Relaxed structures: Sr2H3B5O11

In Sr2H3B5O11, one O atom in 22 (site 6 of 6) was replaced by N or F. All runs used one cell of 42 atoms, in which the atoms and the lattice relaxed.

Sr2H3B5O11 (C2), relaxed in r2SCAN+rVV10:
{"group": "C2", "cell": {"a": 10.184, "b": 7.996, "c": 6.357, "beta": 127.84}, "sites": [["B", "2b", 0, 0.3812, 0.5], ["B", "4c", 0.0733, 0.2125, 0.2548], ["B", "4c", 0.2334, 0.4648, 0.4918], ["H", "2a", 0, 0.7217, 0], ["H", "4c", 0.0172, 0.6885, 0.2892], ["O", "2a", 0, 0.1335, 0], ["O", "4c", 0.0538, 0.2887, 0.7376], ["O", "4c", 0.0669, 0.7206, 0.8946], ["O", "4c", 0.1439, 0.4909, 0.5834], ["O", "4c", 0.1446, 0.0717, 0.4537], ["O", "4c", 0.2021, 0.3348, 0.326], ["Sr", "4c", 0.203, 0.9959, 0.9137]]}

N substituting for O (site 6 of 6) in Sr2H3B5O11 (C2), 1 in 22, spin-polarized, relaxed in HSE06:
42
Lattice="1.2513 -3.9745 5.0767 1.2245 4.064 5.154 -10.2865 0.0338 -0.0775" pbc="T T T"
Sr -2.436 0.079 0.356
O -8.222 -0.085 1.99
O -0.202 0.614 2.316
B -7.077 -0.927 2.445
B -9.477 -0.227 2.501
B -4.684 -0.204 2.468
O -3.652 0.606 2.82
O -5.976 0.009 2.86
O 0.484 -1.276 3.44
O -4.673 2.736 3.463
H -2.894 -2.438 3.632
O -7.449 -1.655 3.642
H -8.102 1.639 3.628
B -8.784 -2.234 3.721
O -2.326 2.31 3.748
B -3.663 1.731 3.817
O -2.744 -2.16 4.54
O -7.923 1.86 4.547
Sr -1.487 -0.013 4.638
O -9.001 -2.814 5.029
O -3.929 1.093 5.088
H -4.088 -2.147 5.169
H 1.048 1.853 5.278
Sr -6.38 0.104 5.419
O -5.042 -2.163 5.586
O 0.098 1.848 5.712
B 1.048 -2.234 6.4
B -4.115 1.729 6.386
O -5.445 2.363 6.435
H -4.942 -2.488 6.49
O -0.289 -1.656 6.454
H 0.21 1.539 6.62
O -8.231 -1.185 6.688
N -3.133 2.836 6.657
O -1.828 -0.049 7.205
O -4.116 0.63 7.395
B -0.692 -0.921 7.64
B 1.719 -0.211 7.634
B -3.092 -0.224 7.684
O -7.555 0.672 7.897
O 0.437 -0.029 8.067
Sr -5.406 0.035 9.681

N substituting for O (site 6 of 6) in Sr2H3B5O11 (C2), 1 in 22, spin-polarized, relaxed in PBEsol:
42
Lattice="1.2404 -3.9665 5.0552 1.22 4.0381 5.1168 -10.2199 0.026 -0.0777" pbc="T T T"
Sr -2.418 0.043 0.374
O -8.184 -0.051 1.996
O -0.257 0.605 2.309
B -4.641 -0.205 2.449
B -7.031 -0.888 2.45
B -9.448 -0.232 2.496
O -3.585 0.604 2.782
O -5.935 0.05 2.861
O 0.455 -1.286 3.43
O -4.667 2.699 3.446
H -2.886 -2.477 3.591
O -7.393 -1.63 3.648
H -8.028 1.57 3.6
B -8.725 -2.237 3.705
O -2.301 2.324 3.744
B -3.631 1.715 3.795
O -2.746 -2.179 4.512
O -7.873 1.818 4.532
Sr -1.48 -0.015 4.622
O -8.949 -2.845 5.002
H -3.992 -2.176 5.088
O -3.9 1.048 5.056
H 1.107 1.814 5.198
Sr -6.307 0.051 5.411
O -5.004 -2.188 5.538
O 0.1 1.814 5.655
B 1.021 -2.237 6.366
O -0.309 -1.632 6.401
B -4.089 1.7 6.35
O -5.409 2.382 6.38
H -4.893 -2.521 6.456
H 0.216 1.496 6.576
N -3.122 2.8 6.621
O -8.167 -1.218 6.656
O -1.838 -0.022 7.178
O -4.155 0.595 7.353
B -0.694 -0.899 7.602
B -3.108 -0.241 7.648
B 1.722 -0.213 7.585
O -7.465 0.656 7.83
O 0.437 0.001 8.018
Sr -5.371 0.024 9.642

N substituting for O (site 6 of 6) in Sr2H3B5O11 (C2), 1 in 22, spin-polarized, relaxed in r2SCAN:
42
Lattice="1.2301 -3.9843 5.0503 1.2088 4.0651 5.119 -10.2461 0.0268 -0.0497" pbc="T T T"
Sr -2.427 0.067 0.371
O -8.204 -0.073 2.009
O -0.234 0.613 2.31
B -7.053 -0.916 2.459
B -9.462 -0.235 2.515
B -4.655 -0.214 2.47
O -3.614 0.605 2.796
O -5.947 0.019 2.872
O 0.461 -1.291 3.415
O -4.675 2.718 3.446
H -2.918 -2.457 3.596
H -8.096 1.623 3.614
B -8.755 -2.247 3.724
O -7.422 -1.652 3.656
O -2.317 2.326 3.743
B -3.649 1.726 3.802
O -2.76 -2.177 4.506
O -7.914 1.843 4.535
Sr -1.494 -0.02 4.614
O -8.982 -2.842 5.024
H -4.077 -2.168 5.146
O -3.922 1.073 5.066
H 1.037 1.844 5.245
Sr -6.357 0.083 5.422
O -5.037 -2.184 5.582
O 0.081 1.841 5.694
B 1.019 -2.244 6.362
O -0.314 -1.648 6.408
B -4.115 1.717 6.362
O -5.44 2.379 6.402
H -4.922 -2.5 6.491
H 0.206 1.54 6.606
N -3.139 2.818 6.637
O -8.207 -1.215 6.681
O -1.855 -0.041 7.174
O -4.155 0.61 7.367
B -0.711 -0.916 7.603
B 1.706 -0.217 7.585
B -3.121 -0.24 7.65
O -7.52 0.664 7.854
O 0.425 -0.021 8.022
Sr -5.411 0.018 9.646

N substituting for O (site 6 of 6) in Sr2H3B5O11 (C2), 1 in 22, spin-polarized, relaxed in r2SCAN+rVV10:
42
Lattice="1.2152 -3.9762 5.0203 1.1969 4.0521 5.0842 -10.1927 0.023 -0.0351" pbc="T T T"
Sr -2.411 0.061 0.377
O -8.171 -0.064 2.014
O -0.257 0.609 2.302
B -7.019 -0.907 2.458
B -9.428 -0.239 2.515
B -4.623 -0.219 2.463
O -3.579 0.603 2.774
O -5.912 0.026 2.866
O 0.444 -1.299 3.391
O -4.664 2.697 3.428
H -2.912 -2.463 3.56
H -8.063 1.611 3.584
B -8.712 -2.248 3.713
O -7.383 -1.643 3.654
O -2.304 2.328 3.731
B -3.631 1.718 3.782
O -2.758 -2.178 4.47
O -7.884 1.83 4.507
Sr -1.494 -0.024 4.589
O -8.943 -2.854 5.006
O -3.907 1.054 5.039
H -4.059 -2.17 5.117
H 1.029 1.834 5.207
Sr -6.327 0.073 5.404
O -5.018 -2.183 5.565
O 0.074 1.833 5.667
B 0.999 -2.244 6.324
B -4.106 1.703 6.33
O -0.328 -1.637 6.362
O -5.424 2.379 6.361
H -4.896 -2.496 6.476
H 0.204 1.537 6.581
N -3.122 2.792 6.605
O -8.165 -1.23 6.656
O -1.864 -0.032 7.137
O -4.168 0.599 7.332
B 1.697 -0.221 7.535
B -0.718 -0.906 7.559
B -3.128 -0.246 7.61
O -7.473 0.657 7.805
O 0.419 -0.013 7.973
Sr -5.398 0.01 9.597

F substituting for O (site 6 of 6) in Sr2H3B5O11 (C2), 1 in 22, spin-polarized, relaxed in HSE06:
42
Lattice="1.2711 -3.9705 5.0768 1.3288 4.0871 5.1567 -10.6721 -0.07 -0.1091" pbc="T T T"
Sr -2.473 0.064 0.359
F -4.67 -0.752 1.297
O -8.523 -0.347 1.93
O -0.082 0.607 2.347
B -7.408 -1.178 2.439
B -5.066 -0.033 2.412
B -9.775 -0.372 2.487
O -4.078 0.758 2.822
O -6.288 -0.274 2.906
O 0.543 -1.254 3.518
H -2.77 -2.369 3.562
O -7.816 -1.916 3.605
H -8.341 1.775 3.608
B -9.203 -2.415 3.696
O -4.647 2.924 3.718
O -2.399 2.138 3.759
B -3.787 1.747 3.888
O -2.683 -2.112 4.482
O -8.315 1.75 4.583
Sr -1.362 0.009 4.74
H -4.217 -2.197 5.008
H -9.297 1.819 4.964
O 1.269 -2.925 5.11
O -3.943 1.04 5.176
O -5.174 -2.307 5.332
Sr -6.822 -0.185 5.403
O 0.056 1.92 5.687
H -5.186 -2.025 6.286
B 1.066 -2.291 6.402
B -4.453 1.382 6.389
O -5.628 2.097 6.45
O -0.301 -1.78 6.503
O -8.668 -1.262 6.577
H 0.228 1.696 6.605
O -1.801 -0.138 7.255
B 1.683 -0.235 7.625
O -3.941 0.858 7.567
B -0.698 -1.051 7.69
B -3.014 -0.134 7.845
O -8.006 0.584 7.827
O 0.43 -0.188 8.156
Sr -5.547 -0.05 9.611

F substituting for O (site 6 of 6) in Sr2H3B5O11 (C2), 1 in 22, spin-polarized, relaxed in PBEsol:
42
Lattice="1.274 -3.9398 5.051 1.3244 4.0561 5.1329 -10.6067 -0.0602 -0.1237" pbc="T T T"
Sr -2.45 0.062 0.371
F -4.664 -0.7 1.203
O -8.498 -0.294 1.918
B -5.022 0.001 2.348
O -0.162 0.574 2.35
B -7.367 -1.125 2.415
B -9.756 -0.375 2.468
O -3.99 0.746 2.775
O -6.246 -0.215 2.864
H -2.758 -2.416 3.525
O 0.504 -1.293 3.497
O -7.757 -1.855 3.601
H -8.299 1.717 3.57
B -9.125 -2.403 3.668
O -4.634 2.898 3.686
O -2.356 2.156 3.76
B -3.748 1.736 3.864
O -2.68 -2.13 4.455
O -8.244 1.762 4.553
Sr -1.391 -0.018 4.703
H -4.164 -2.178 4.933
O 1.272 -2.945 5.091
O -3.911 1.013 5.144
H 1.267 1.864 5.131
O -5.153 -2.265 5.273
Sr -6.767 -0.143 5.333
O 0.117 1.865 5.658
H -5.121 -1.968 6.244
B 1.064 -2.289 6.373
O -0.289 -1.724 6.444
B -4.452 1.357 6.36
O -5.614 2.113 6.393
O -8.553 -1.296 6.55
H 0.272 1.603 6.587
O -1.761 -0.072 7.23
B 1.741 -0.254 7.595
O -3.905 0.92 7.566
B -0.665 -1.003 7.653
B -2.988 -0.092 7.821
O -7.861 0.561 7.772
O 0.477 -0.148 8.114
Sr -5.514 -0.045 9.564

F substituting for O (site 6 of 6) in Sr2H3B5O11 (C2), 1 in 22, spin-polarized, relaxed in r2SCAN+rVV10:
42
Lattice="1.2487 -3.9456 5.0102 1.3036 4.0498 5.0804 -10.5908 -0.0665 -0.0785" pbc="T T T"
Sr -2.452 0.039 0.398
F -4.67 -0.725 1.219
O -8.499 -0.299 1.941
O -0.166 0.583 2.341
B -7.369 -1.127 2.433
B -5.023 -0.003 2.351
B -9.754 -0.379 2.492
O -3.997 0.759 2.746
O -6.237 -0.222 2.875
H -2.765 -2.395 3.483
O 0.495 -1.293 3.466
O -7.757 -1.861 3.61
H -8.315 1.694 3.55
B -9.128 -2.409 3.677
O -2.367 2.162 3.74
O -4.63 2.906 3.679
B -3.753 1.743 3.839
O -2.698 -2.136 4.41
O -8.271 1.702 4.526
Sr -1.401 -0.018 4.668
H -4.211 -2.218 4.945
H -9.271 1.766 4.943
O 1.25 -2.954 5.043
O -3.938 1.009 5.113
O -5.168 -2.332 5.293
Sr -6.74 -0.189 5.355
O 0.061 1.861 5.642
B 1.032 -2.293 6.318
H -5.16 -2.01 6.254
B -4.449 1.394 6.321
O -0.319 -1.731 6.394
O -5.631 2.107 6.358
O -8.578 -1.306 6.528
H 0.247 1.631 6.561
O -1.8 -0.083 7.176
B 1.701 -0.253 7.517
O -3.937 0.915 7.519
B -0.696 -1.006 7.594
O -7.885 0.559 7.721
B -3.016 -0.095 7.771
O 0.449 -0.155 8.048
Sr -5.558 -0.08 9.489
